Relaxed structures: PtPdGeSi

Biaxial strain was applied to PtPdGeSi in the (100) plane. Positive strain is tensile. Indices refer to the conventional cell of the ordered crystal (P21/m). The atoms and the rest of the lattice relaxed, so that the only stress is the imposed one.

PtPdGeSi (P21/m), relaxed in r2SCAN (VASP):
{"group": "P2_1/m", "cell": {"a": 5.661, "b": 3.605, "c": 6.142, "beta": 90.06}, "sites": [["Ge", "2e", 0.1834, 0.25, 0.4164], ["Pd", "2e", 0.4968, 0.25, 0.705], ["Pt", "2e", 0.0038, 0.25, 0.8149], ["Si", "2e", 0.3108, 0.75, 0.9215]]}

PtPdGeSi (P21/m), relaxed in TPSS (VASP):
{"group": "P2_1/m", "cell": {"a": 5.662, "b": 3.596, "c": 6.151, "beta": 90.01}, "sites": [["Ge", "2e", 0.1822, 0.75, 0.5838], ["Pd", "2e", 0.4994, 0.25, 0.701], ["Pt", "2e", 0.0076, 0.75, 0.1822], ["Si", "2e", 0.3147, 0.25, 0.0783]]}

PtPdGeSi (P21/m), relaxed in optB88-vdW (CP2K):
{"group": "P2_1/m", "cell": {"a": 5.767, "b": 3.672, "c": 6.211, "beta": 90.15}, "sites": [["Ge", "2e", 0.1895, 0.25, 0.4126], ["Pd", "2e", 0.4946, 0.25, 0.7101], ["Pt", "2e", 0.0031, 0.25, 0.8152], ["Si", "2e", 0.3034, 0.75, 0.9176]]}

PtPdGeSi (P21/m), -1% biaxial strain in the (100) plane, relaxed in r2SCAN (VASP):
{"group": "P2_1/m", "cell": {"a": 5.72, "b": 3.57, "c": 6.08, "beta": 90.05}, "sites": [["Ge", "2e", 0.1834, 0.75, 0.5826], ["Pd", "2e", 0.4976, 0.75, 0.2958], ["Pt", "2e", 0.0051, 0.75, 0.1854], ["Si", "2e", 0.3105, 0.25, 0.0781]]}

PtPdGeSi (P21/m), -1% biaxial strain in the (100) plane, relaxed in PBEsol (VASP):
{"group": "P2_1/m", "cell": {"a": 5.686, "b": 3.56, "c": 6.032, "beta": 90.1}, "sites": [["Ge", "2e", 0.1833, 0.75, 0.5839], ["Pd", "2e", 0.4994, 0.25, 0.7011], ["Pt", "2e", 0.0077, 0.75, 0.1838], ["Si", "2e", 0.3132, 0.25, 0.0797]]}

PtPdGeSi (P21/m), -1% biaxial strain in the (100) plane, relaxed in TPSS (VASP):
{"group": "P2_1/m", "cell": {"a": 5.725, "b": 3.561, "c": 6.088, "beta": 90.11}, "sites": [["Ge", "2e", 0.1826, 0.75, 0.5829], ["Pd", "2e", 0.4986, 0.25, 0.7006], ["Pt", "2e", 0.0089, 0.75, 0.1827], ["Si", "2e", 0.314, 0.25, 0.0779]]}

PtPdGeSi (P21/m), -1% biaxial strain in the (100) plane, relaxed in optB88-vdW (CP2K):
{"group": "P2_1/m", "cell": {"a": 5.83, "b": 3.635, "c": 6.149, "beta": 90.01}, "sites": [["Ge", "2e", 0.1891, 0.75, 0.5863], ["Pd", "2e", 0.4956, 0.75, 0.2912], ["Pt", "2e", 0.0044, 0.75, 0.1852], ["Si", "2e", 0.3035, 0.25, 0.0818]]}

PtPdGeSi (P21/m), -0.5% biaxial strain in the (100) plane, relaxed in r2SCAN (VASP):
{"group": "P2_1/m", "cell": {"a": 5.689, "b": 3.588, "c": 6.111, "beta": 90.01}, "sites": [["Ge", "2e", 0.1833, 0.75, 0.583], ["Pd", "2e", 0.4973, 0.75, 0.2955], ["Pt", "2e", 0.0044, 0.75, 0.1853], ["Si", "2e", 0.3108, 0.25, 0.0783]]}

PtPdGeSi (P21/m), -0.5% biaxial strain in the (100) plane, relaxed in PBEsol (VASP):
{"group": "P2_1/m", "cell": {"a": 5.654, "b": 3.578, "c": 6.062, "beta": 90.05}, "sites": [["Ge", "2e", 0.1831, 0.75, 0.5844], ["Pd", "2e", 0.4998, 0.25, 0.7014], ["Pt", "2e", 0.0071, 0.75, 0.1836], ["Si", "2e", 0.3134, 0.25, 0.0799]]}

PtPdGeSi (P21/m), -0.5% biaxial strain in the (100) plane, relaxed in TPSS (VASP):
{"group": "P2_1/m", "cell": {"a": 5.692, "b": 3.579, "c": 6.119, "beta": 90.07}, "sites": [["Ge", "2e", 0.1823, 0.75, 0.5834], ["Pd", "2e", 0.499, 0.25, 0.7008], ["Pt", "2e", 0.0083, 0.75, 0.1824], ["Si", "2e", 0.3143, 0.25, 0.0782]]}

PtPdGeSi (P21/m), -0.5% biaxial strain in the (100) plane, relaxed in optB88-vdW (CP2K):
{"group": "P2_1/m", "cell": {"a": 5.798, "b": 3.654, "c": 6.18, "beta": 90.07}, "sites": [["Ge", "2e", 0.1893, 0.25, 0.4131], ["Pd", "2e", 0.4951, 0.25, 0.7094], ["Pt", "2e", 0.0038, 0.25, 0.815], ["Si", "2e", 0.3035, 0.75, 0.9179]]}

PtPdGeSi (P21/m), +0.5% biaxial strain in the (100) plane, relaxed in r2SCAN (VASP):
{"group": "P2_1/m", "cell": {"a": 5.634, "b": 3.624, "c": 6.173, "beta": 90.12}, "sites": [["Ge", "2e", 0.1836, 0.25, 0.4158], ["Pd", "2e", 0.4963, 0.25, 0.7054], ["Pt", "2e", 0.0033, 0.25, 0.8149], ["Si", "2e", 0.3108, 0.75, 0.9214]]}

PtPdGeSi (P21/m), +0.5% biaxial strain in the (100) plane, relaxed in PBEsol (VASP):
{"group": "P2_1/m", "cell": {"a": 5.596, "b": 3.614, "c": 6.123, "beta": 90.06}, "sites": [["Ge", "2e", 0.1832, 0.25, 0.4145], ["Pd", "2e", 0.4993, 0.25, 0.7022], ["Pt", "2e", 0.0059, 0.25, 0.8166], ["Si", "2e", 0.3136, 0.75, 0.9195]]}

PtPdGeSi (P21/m), +0.5% biaxial strain in the (100) plane, relaxed in TPSS (VASP):
{"group": "P2_1/m", "cell": {"a": 5.633, "b": 3.615, "c": 6.18, "beta": 90.04}, "sites": [["Ge", "2e", 0.1821, 0.25, 0.4156], ["Pd", "2e", 0.4999, 0.75, 0.2987], ["Pt", "2e", 0.007, 0.25, 0.8181], ["Si", "2e", 0.3149, 0.75, 0.9213]]}

PtPdGeSi (P21/m), +0.5% biaxial strain in the (100) plane, relaxed in optB88-vdW (CP2K):
{"group": "P2_1/m", "cell": {"a": 5.737, "b": 3.69, "c": 6.242, "beta": 90.24}, "sites": [["Ge", "2e", 0.1899, 0.25, 0.4119], ["Pd", "2e", 0.4941, 0.25, 0.7108], ["Pt", "2e", 0.0025, 0.25, 0.8154], ["Si", "2e", 0.3032, 0.75, 0.9173]]}

PtPdGeSi (P21/m), +1% biaxial strain in the (100) plane, relaxed in r2SCAN (VASP):
{"group": "P2_1/m", "cell": {"a": 5.61, "b": 3.642, "c": 6.203, "beta": 90.18}, "sites": [["Ge", "2e", 0.184, 0.25, 0.4151], ["Pd", "2e", 0.4958, 0.25, 0.706], ["Pt", "2e", 0.0028, 0.25, 0.8149], ["Si", "2e", 0.3104, 0.75, 0.9212]]}

PtPdGeSi (P21/m), +1% biaxial strain in the (100) plane, relaxed in PBEsol (VASP):
{"group": "P2_1/m", "cell": {"a": 5.57, "b": 3.632, "c": 6.154, "beta": 90.13}, "sites": [["Ge", "2e", 0.1834, 0.25, 0.414], ["Pd", "2e", 0.4989, 0.25, 0.7027], ["Pt", "2e", 0.0054, 0.25, 0.8167], ["Si", "2e", 0.3135, 0.75, 0.9193]]}

PtPdGeSi (P21/m), +1% biaxial strain in the (100) plane, relaxed in TPSS (VASP):
{"group": "P2_1/m", "cell": {"a": 5.608, "b": 3.633, "c": 6.211, "beta": 90.1}, "sites": [["Ge", "2e", 0.1822, 0.25, 0.415], ["Pd", "2e", 0.4996, 0.25, 0.7017], ["Pt", "2e", 0.0064, 0.25, 0.8183], ["Si", "2e", 0.3149, 0.75, 0.9211]]}

PtPdGeSi (P21/m), +1% biaxial strain in the (100) plane, relaxed in optB88-vdW (CP2K):
{"group": "P2_1/m", "cell": {"a": 5.71, "b": 3.709, "c": 6.273, "beta": 90.33}, "sites": [["Ge", "2e", 0.1904, 0.25, 0.4113], ["Pd", "2e", 0.4935, 0.25, 0.7116], ["Pt", "2e", 0.0018, 0.25, 0.8155], ["Si", "2e", 0.3029, 0.75, 0.917]]}

PtPdGeSi (P21/m), +1% biaxial strain in the (100) plane, other dimensions held, relaxed in r2SCAN (VASP):
{"group": "P2_1/m", "cell": {"a": 5.661, "b": 3.642, "c": 6.203, "beta": 90.05}, "sites": [["Ge", "2e", 0.1845, 0.25, 0.4153], ["Pd", "2e", 0.4948, 0.25, 0.707], ["Pt", "2e", 0.0021, 0.25, 0.8145], ["Si", "2e", 0.3089, 0.75, 0.9211]]}

PtPdGeSi (P21/m), +1% biaxial strain in the (100) plane, other dimensions held, relaxed in PBEsol (VASP):
{"group": "P2_1/m", "cell": {"a": 5.624, "b": 3.632, "c": 6.154, "beta": 90.0}, "sites": [["Ge", "2e", 0.1841, 0.25, 0.4142], ["Pd", "2e", 0.498, 0.25, 0.7036], ["Pt", "2e", 0.0049, 0.25, 0.8163], ["Si", "2e", 0.3119, 0.75, 0.9194]]}

PtPdGeSi (P21/m), +1% biaxial strain in the (100) plane, other dimensions held, relaxed in TPSS (VASP):
{"group": "P2_1/m", "cell": {"a": 5.661, "b": 3.633, "c": 6.211, "beta": 90.02}, "sites": [["Ge", "2e", 0.183, 0.75, 0.5847], ["Pd", "2e", 0.4988, 0.75, 0.2974], ["Pt", "2e", 0.006, 0.75, 0.1822], ["Si", "2e", 0.3131, 0.25, 0.0789]]}

PtPdGeSi (P21/m), +1% biaxial strain in the (100) plane, other dimensions held, relaxed in optB88-vdW (CP2K):
{"group": "P2_1/m", "cell": {"a": 5.768, "b": 3.709, "c": 6.273, "beta": 90.14}, "sites": [["Ge", "2e", 0.1909, 0.25, 0.4115], ["Pd", "2e", 0.4925, 0.25, 0.7126], ["Pt", "2e", 0.0013, 0.25, 0.815], ["Si", "2e", 0.3012, 0.75, 0.917]]}
